Computed properties of Ba2PdH6 (Cmce)

This crystal was derived from Ba2PtH6 (Cmce) by replacing Pt by Pd.

We optimised the atoms and lattice with plane-wave PBEsol in VASP, keeping the symmetry. We then ran the hybrid HSE06@PBE (GPAW) on the result. For comparison we relaxed it with the machine-learned potential PET-MAD-S 1.6.

Computing times, on virtual CPUs of a shared server
Method | k-points | One run
PBEsol (VASP) | 6×6×5 | not given
HSE06@PBE (GPAW) | 3×3×3 | 3.2 min on 4 CPUs
PET-MAD-S 1.6 | n/a | under 1 s on 1 CPU
One run is the wall time to compute the 18-atom cell from scratch, at fixed geometry with those k-points, plus any analysis of its bands, orbitals and charges, which differs between methods.

The HSE06@PBE k-mesh misses a band edge, which was reached by a step of 0.41 eV along the PBEsol bands.

Band gap (eV): PBEsol gives 1.31, HSE06@PBE gives 2.21
Formation energy (eV/atom): PBEsol gives −0.521, PET-MAD-S 1.6 gives −0.555
Volume per atom (Å³): PBEsol gives 13.82, PET-MAD-S 1.6 gives 14.13
Bulk modulus (GPa): PET-MAD-S 1.6 gives 33

In PBEsol the gap is indirect.

At 0 K, PET-MAD-S 1.6 finds no imaginary vibration in a supercell of 36 atoms.

The crystal is orthorhombic (Cmce). Its primitive cell in POSCAR format:
Ba2PdH6
1.0
7.3052 -2.9179 0
7.3052 2.9179 0
0 0 5.8372
H Ba Pd
12 4 2
Direct
0.5003 0.9997 0.75
0.9997 0.5003 0.25
0.4997 0.0003 0.25
0.0003 0.4997 0.75
0.3861 0.3861 0.5
0.8861 0.8861 0
0.6139 0.6139 0.5
0.1139 0.1139 0
0.7045 0.2955 0.7046
0.2955 0.7045 0.2954
0.7955 0.2045 0.2046
0.2045 0.7955 0.7954
0.142 0.142 0.5
0.642 0.642 0
0.858 0.858 0.5
0.358 0.358 0
0.5 0.5 0.5
0 0 0